Relaxed structures: La3B2N4

In La3B2N4, one N atom in 16 was replaced by O or F. All runs used one cell of 36 atoms, in which the atoms and the lattice relaxed.

La3B2N4 (Immm), relaxed in r2SCAN:
{"group": "Immm", "cell": {"a": 3.632, "b": 6.419, "c": 11.001}, "sites": [["B", "4h", 0, 0.1418, 0.5], ["La", "2a", 0, 0, 0], ["La", "4j", 0, 0.5, 0.2008], ["N", "8l", 0, 0.2542, 0.3829]]}

La3B2N4 (Immm), relaxed in PBEsol:
{"group": "Immm", "cell": {"a": 3.588, "b": 6.366, "c": 10.912}, "sites": [["B", "4h", 0, 0.1426, 0.5], ["La", "2a", 0, 0, 0], ["La", "4j", 0, 0.5, 0.2007], ["N", "8l", 0, 0.2558, 0.3821]]}

La3B2N4 (Immm), relaxed in HSE06:
{"group": "Immm", "cell": {"a": 3.618, "b": 6.393, "c": 10.957}, "sites": [["B", "4h", 0, 0.1423, 0.5], ["La", "2a", 0, 0, 0], ["La", "4j", 0, 0.5, 0.2006], ["N", "8l", 0, 0.2545, 0.3827]]}

O substituting for N in La3B2N4 (Immm), 1 in 16, relaxed in r2SCAN:
36
Lattice="7.2759 0 0 -3.638 -6.4106 -0.0032 3.638 -0.0054 -10.9763" pbc="T T T"
La 3.672 -6.374 -10.958
La 7.241 -6.374 -10.958
B 5.457 -2.328 -10.946
N 1.819 -4.839 -9.691
N 5.457 -4.849 -9.714
N 5.457 -1.561 -9.728
N 9.095 -1.577 -9.701
La 3.632 -3.21 -8.768
La 7.281 -3.21 -8.768
La 1.819 -6.407 -7.683
La 9.095 -0.004 -7.682
N -0.001 -4.783 -6.774
N 3.639 -4.783 -6.774
N 3.637 -1.636 -6.769
N 7.277 -1.636 -6.769
B -0.011 -5.507 -5.488
B 3.648 -5.507 -5.488
La 1.819 -3.21 -5.49
La 5.457 -3.203 -5.5
B 3.628 -0.912 -5.481
B 7.286 -0.912 -5.481
N -0.021 -4.782 -4.196
N 3.659 -4.782 -4.196
N 3.621 -1.635 -4.188
N 7.293 -1.635 -4.188
La -1.819 -6.391 -3.321
La 5.457 -0.006 -3.291
La -0.019 -3.233 -2.223
La 3.656 -3.233 -2.223
N -1.819 -4.864 -1.292
N 1.819 -4.822 -1.312
O 1.819 -1.603 -1.255
N 5.457 -1.579 -1.301
B -1.819 -4.117 -0.005
B 1.819 -4.093 -0.021
B 5.457 -2.3 -0.011

O substituting for N in La3B2N4 (Immm), 1 in 16, relaxed in PBEsol:
36
Lattice="7.1841 0 0 -3.592 -6.3588 -0.0034 3.592 -0.0058 -10.885" pbc="T T T"
La 3.625 -6.326 -10.868
La 7.151 -6.326 -10.868
B 5.388 -2.303 -10.858
N 1.796 -4.81 -9.603
N 5.388 -4.818 -9.624
N 8.98 -1.554 -9.611
N 5.388 -1.538 -9.637
La 3.588 -3.184 -8.696
La 7.188 -3.184 -8.696
La 1.796 -6.356 -7.619
La 8.98 -0.004 -7.619
N -0.001 -4.734 -6.727
N 3.593 -4.734 -6.727
N 3.591 -1.633 -6.722
N 7.185 -1.633 -6.722
La 5.388 -3.178 -5.453
B -0.011 -5.459 -5.442
B 3.603 -5.459 -5.442
La 1.796 -3.186 -5.445
B 3.582 -0.91 -5.436
B 7.194 -0.91 -5.436
N -0.021 -4.734 -4.152
N 3.613 -4.734 -4.152
N 3.575 -1.632 -4.145
N 7.201 -1.632 -4.145
La -1.796 -6.342 -3.291
La 5.388 -0.006 -3.265
La -0.017 -3.206 -2.202
La 3.609 -3.206 -2.202
N -1.796 -4.831 -1.291
N 1.796 -4.798 -1.308
O 1.796 -1.575 -1.253
N 5.388 -1.557 -1.299
B -1.796 -4.088 -0.005
B 1.796 -4.066 -0.022
B 5.388 -2.276 -0.01

O substituting for N in La3B2N4 (Immm), 1 in 16, relaxed in HSE06:
36
Lattice="7.2493 0 0 -3.6246 -6.3845 -0.0034 3.6246 -0.0058 -10.9305" pbc="T T T"
La 3.662 -6.342 -10.91
La 7.212 -6.342 -10.91
B 5.437 -2.314 -10.902
N 5.437 -4.833 -9.671
N 5.437 -1.554 -9.686
N 9.062 -1.568 -9.659
N 1.812 -4.822 -9.648
La 3.619 -3.197 -8.732
La 7.255 -3.197 -8.732
La 1.812 -6.38 -7.648
La 9.062 -0.004 -7.646
N -0.002 -4.76 -6.749
N 3.626 -4.76 -6.749
N 3.624 -1.633 -6.743
N 7.25 -1.633 -6.743
B -0.011 -5.481 -5.465
B 3.635 -5.481 -5.465
La 1.812 -3.198 -5.468
La 5.437 -3.19 -5.479
B 3.615 -0.913 -5.458
B 7.259 -0.913 -5.458
N -0.02 -4.76 -4.177
N 3.644 -4.76 -4.177
N 3.607 -1.63 -4.167
N 7.267 -1.63 -4.167
La -1.812 -6.362 -3.313
La 5.437 -0.006 -3.28
La -0.02 -3.223 -2.214
La 3.644 -3.223 -2.214
N -1.812 -4.848 -1.289
N 1.812 -4.807 -1.308
O 1.812 -1.6 -1.25
N 5.437 -1.572 -1.298
B -1.812 -4.104 -0.005
B 1.812 -4.081 -0.021
B 5.437 -2.286 -0.011

F substituting for N in La3B2N4 (Immm), 1 in 16, relaxed in r2SCAN:
36
Lattice="7.3046 0 0 -3.6523 -6.4159 0.0284 3.6523 0.0487 -11.033" pbc="T T T"
La 3.708 -6.324 -10.991
La 7.249 -6.324 -10.991
B 5.478 -2.468 -10.65
N 5.478 -1.482 -9.754
N 5.478 -4.858 -9.74
N 1.826 -4.816 -9.733
N 9.131 -1.547 -9.737
La 3.597 -3.206 -8.741
La 7.36 -3.206 -8.741
La 9.131 0.025 -7.706
La 1.826 -6.366 -7.65
N 0.01 -4.751 -6.782
N 3.643 -4.751 -6.782
N 3.654 -1.603 -6.793
N 7.302 -1.603 -6.793
B 0.007 -5.471 -5.491
B 3.645 -5.471 -5.491
La 1.826 -3.17 -5.482
La 5.478 -3.155 -5.527
B 3.654 -0.875 -5.505
B 7.303 -0.875 -5.505
N 0.006 -4.73 -4.204
N 3.646 -4.73 -4.204
N 3.647 -1.597 -4.206
N 7.309 -1.597 -4.206
La -1.826 -6.301 -3.419
La 5.478 0.014 -3.32
La -0.029 -3.223 -2.238
La 3.681 -3.223 -2.238
F 1.826 -1.482 -1.592
N -1.826 -4.88 -1.285
N 1.826 -4.805 -1.297
N 5.478 -1.577 -1.284
B -1.826 -4.137 0.005
B 1.826 -4.145 0.011
B 5.478 -2.316 0.008

F substituting for N in La3B2N4 (Immm), 1 in 16, relaxed in PBEsol:
36
Lattice="7.2097 0 0 -3.6048 -6.3645 0.022 3.6048 0.0378 -10.9336" pbc="T T T"
La 3.659 -6.282 -10.898
La 7.156 -6.282 -10.898
B 5.407 -2.436 -10.588
N 5.407 -1.467 -9.661
N 1.802 -4.795 -9.639
N 5.407 -4.827 -9.647
N 9.012 -1.53 -9.644
La 3.558 -3.183 -8.676
La 7.257 -3.183 -8.676
La 1.802 -6.32 -7.589
La 9.012 0.018 -7.637
N 0.007 -4.71 -6.735
N 3.598 -4.71 -6.735
N 3.607 -1.607 -6.743
N 7.208 -1.607 -6.743
La 5.407 -3.138 -5.477
B 3.605 -0.88 -5.455
B 7.21 -0.88 -5.455
B 0.004 -5.43 -5.446
B 3.601 -5.43 -5.446
La 1.802 -3.152 -5.439
N 0.003 -4.69 -4.162
N 3.602 -4.69 -4.162
N 3.597 -1.603 -4.159
N 7.218 -1.603 -4.159
La -1.802 -6.262 -3.388
La 5.407 0.009 -3.291
La -0.028 -3.202 -2.215
La 3.633 -3.202 -2.215
F 1.802 -1.468 -1.541
N -1.802 -4.848 -1.287
N 1.802 -4.787 -1.3
N 5.407 -1.556 -1.286
B -1.802 -4.105 0.002
B 1.802 -4.114 0.001
B 5.407 -2.291 0.004

F substituting for N in La3B2N4 (Immm), 1 in 16, relaxed in HSE06:
36
Lattice="7.28 0 0 -3.64 -6.3909 0.0246 3.64 0.0422 -10.9873" pbc="T T T"
La 3.702 -6.293 -10.942
La 7.218 -6.293 -10.942
B 5.46 -2.454 -10.611
N 1.82 -4.804 -9.693
N 5.46 -4.843 -9.699
N 5.46 -1.477 -9.713
N 9.1 -1.541 -9.699
La 3.586 -3.197 -8.709
La 7.334 -3.197 -8.709
La 9.1 0.022 -7.671
La 1.82 -6.343 -7.618
N 0.008 -4.734 -6.758
N 3.632 -4.734 -6.758
N 3.642 -1.604 -6.768
N 7.278 -1.604 -6.768
B 0.006 -5.451 -5.472
B 3.634 -5.451 -5.472
La 1.82 -3.164 -5.464
La 5.46 -3.147 -5.508
B 3.641 -0.881 -5.482
B 7.279 -0.881 -5.482
N 0.005 -4.716 -4.187
N 3.635 -4.716 -4.187
N 3.634 -1.597 -4.187
N 7.286 -1.597 -4.187
La -1.82 -6.283 -3.41
La 5.46 0.011 -3.309
La -0.032 -3.219 -2.233
La 3.672 -3.219 -2.233
F 1.82 -1.493 -1.584
N -1.82 -4.865 -1.284
N 1.82 -4.789 -1.296
N 5.46 -1.569 -1.284
B -1.82 -4.123 0.003
B 1.82 -4.128 0.009
B 5.46 -2.301 0.004
